Relaxed structures: Pt5Ni4

In Pt5Ni4, every Pt atom was replaced by Rh, Pd or Au. Each began in the structure of Pt5Ni4, and the atoms and the lattice relaxed within its symmetry.

Au5Ni4 (C2/m), spin-polarized, relaxed in r2SCAN (VASP) (doubtful):
{"group": "C2/m", "cell": {"a": 9.104, "b": 3.563, "c": 8.461, "beta": 107.58}, "sites": [["Au", "2a", 0, 0, 0], ["Au", "4i", 0.0008, 0, 0.6615], ["Au", "4i", 0.1828, 0.5, 0.2275], ["Ni", "4i", 0.1735, 0.5, 0.9005], ["Ni", "4i", 0.1753, 0.5, 0.5499]]}

Au5Ni4 (C2/m), held on the lattice of Pt5Ni4, spin-polarized, relaxed in PBEsol (VASP):
{"group": "C2/m", "cell": {"a": 8.402, "b": 3.722, "c": 7.976, "beta": 108.62}, "sites": [["Au", "2a", 0, 0, 0], ["Au", "4i", 0.0104, 0, 0.3407], ["Au", "4i", 0.1806, 0.5, 0.2247], ["Ni", "4i", 0.1636, 0.5, 0.5566], ["Ni", "4i", 0.166, 0.5, 0.8894]]}
